Relaxed structures: BN

In BN, every N atom was replaced by P, As or Sb. Each began in the structure of BN, and the atoms and the lattice relaxed within its symmetry.

BAs (P63/mmc), relaxed in rev-vdW-DF2 (Quantum ESPRESSO) (doubtful):
{"group": "P6_3/mmc", "cell": {"a": 3.373, "c": 7.448}, "sites": [["As", "2d", "1/3", "2/3", 0.75], ["B", "2b", 0, 0, 0.25]]}

BSb (P63/mmc), relaxed in rev-vdW-DF2 (Quantum ESPRESSO) (doubtful):
{"group": "P6_3/mmc", "cell": {"a": 3.724, "c": 7.729}, "sites": [["B", "2b", 0, 0, 0.25], ["Sb", "2d", "1/3", "2/3", 0.75]]}
